Relaxed structures: BaZn2Bi2

In BaZn2Bi2, every Bi atom was replaced by P or As. Each began in the structure of BaZn2Bi2, and the atoms and the lattice relaxed within its symmetry.

BaZn2Bi2 (P-3m1), relaxed in PBEsol (VASP):
{"group": "P-3m1", "cell": {"a": 4.671, "c": 7.973}, "sites": [["Ba", "1a", 0, 0, 0], ["Bi", "2d", "1/3", "2/3", 0.7222], ["Zn", "2d", "1/3", "2/3", 0.3655]]}

BaZn2Bi2 (P-3m1), relaxed in r2SCAN (GPAW):
{"group": "P-3m1", "cell": {"a": 4.709, "c": 8.123}, "sites": [["Ba", "1a", 0, 0, 0], ["Bi", "2d", "1/3", "2/3", 0.7187], ["Zn", "2d", "1/3", "2/3", 0.3665]]}

BaZn2Bi2 (P-3m1), relaxed in vdW-DF-C09 (SIESTA):
{"group": "P-3m1", "cell": {"a": 4.711, "c": 7.93}, "sites": [["Ba", "1a", 0, 0, 0], ["Bi", "2d", "1/3", "2/3", 0.7262], ["Zn", "2d", "1/3", "2/3", 0.3653]]}

BaZn2P2 (P-3m1), relaxed in PBEsol (VASP):
{"group": "P-3m1", "cell": {"a": 4.1, "c": 7.34}, "sites": [["Ba", "1a", 0, 0, 0], ["P", "2d", "1/3", "2/3", 0.7142], ["Zn", "2d", "1/3", "2/3", 0.3748]]}

BaZn2P2 (P-3m1), relaxed in BEEF-vdW (VASP):
{"group": "P-3m1", "cell": {"a": 4.195, "c": 7.461}, "sites": [["Ba", "1a", 0, 0, 0], ["P", "2d", "1/3", "2/3", 0.7151], ["Zn", "2d", "1/3", "2/3", 0.3754]]}

BaZn2P2 (P-3m1), relaxed in r2SCAN (GPAW):
{"group": "P-3m1", "cell": {"a": 4.139, "c": 7.455}, "sites": [["Ba", "1a", 0, 0, 0], ["P", "2d", "1/3", "2/3", 0.7108], ["Zn", "2d", "1/3", "2/3", 0.3756]]}

BaZn2P2 (P-3m1), relaxed in vdW-DF-C09 (SIESTA):
{"group": "P-3m1", "cell": {"a": 4.123, "c": 7.356}, "sites": [["Ba", "1a", 0, 0, 0], ["P", "2d", "1/3", "2/3", 0.7172], ["Zn", "2d", "1/3", "2/3", 0.3773]]}

BaZn2As2 (P-3m1), relaxed in PBEsol (VASP):
{"group": "P-3m1", "cell": {"a": 4.246, "c": 7.49}, "sites": [["As", "2d", "1/3", "2/3", 0.7182], ["Ba", "1a", 0, 0, 0], ["Zn", "2d", "1/3", "2/3", 0.3738]]}

BaZn2As2 (P-3m1), relaxed in BEEF-vdW (VASP):
{"group": "P-3m1", "cell": {"a": 4.362, "c": 7.64}, "sites": [["As", "2d", "1/3", "2/3", 0.7189], ["Ba", "1a", 0, 0, 0], ["Zn", "2d", "1/3", "2/3", 0.3738]]}

BaZn2As2 (P-3m1), relaxed in vdW-DF-C09 (SIESTA):
{"group": "P-3m1", "cell": {"a": 4.276, "c": 7.503}, "sites": [["As", "2d", "1/3", "2/3", 0.7213], ["Ba", "1a", 0, 0, 0], ["Zn", "2d", "1/3", "2/3", 0.3766]]}
